Relaxed structures: MoVS4

In MoVS4, one S atom in 16 (next to 3 Mo) was replaced by P, Cl or Te. All runs used one cell of 24 atoms, in which the atoms and the lattice relaxed.

Cl substituting for S (next to 3 Mo) in MoVS4 (P-6m2), 1 in 16, spin-polarized, relaxed in PBE+D3(BJ):
{"group": "P3m1", "cell": {"a": 6.275, "c": 11.7}, "sites": [["Cl", "1a", 0, 0, 0.1401], ["Mo", "1c", "2/3", "1/3", 0.9985], ["Mo", "3d", 0.1679, 0.3358, 0], ["S", "1a", 0, 0, 0.8668], ["S", "1c", "2/3", "1/3", 0.3738], ["S", "1c", "2/3", "1/3", 0.6261], ["S", "3d", 0.0036, 0.5018, 0.8643], ["S", "3d", 0.1666, 0.3333, 0.6256], ["S", "3d", 0.1669, 0.3338, 0.3742], ["S", "3d", 0.5004, 0.0009, 0.1341], ["V", "1a", 0, 0, 0.4999], ["V", "3d", 0.5003, 0.0005, 0.5001]]}

Te substituting for S (next to 3 Mo) in MoVS4 (P-6m2), 1 in 16, spin-polarized, relaxed in PBE+D3(BJ):
{"group": "P3m1", "cell": {"a": 6.328, "c": 11.984}, "sites": [["Mo", "1c", "2/3", "1/3", 0.9937], ["Mo", "3d", 0.169, 0.338, 0.9929], ["S", "1a", 0, 0, 0.8672], ["S", "1c", "2/3", "1/3", 0.3798], ["S", "1c", "2/3", "1/3", 0.6265], ["S", "3d", 0.0002, 0.5001, 0.1237], ["S", "3d", 0.1666, 0.3332, 0.6264], ["S", "3d", 0.1673, 0.3347, 0.381], ["S", "3d", 0.5008, 0.0016, 0.8629], ["Te", "1a", 0, 0, 0.1567], ["V", "1a", 0, 0, 0.5037], ["V", "3d", 0.5005, 0.0009, 0.5038]]}
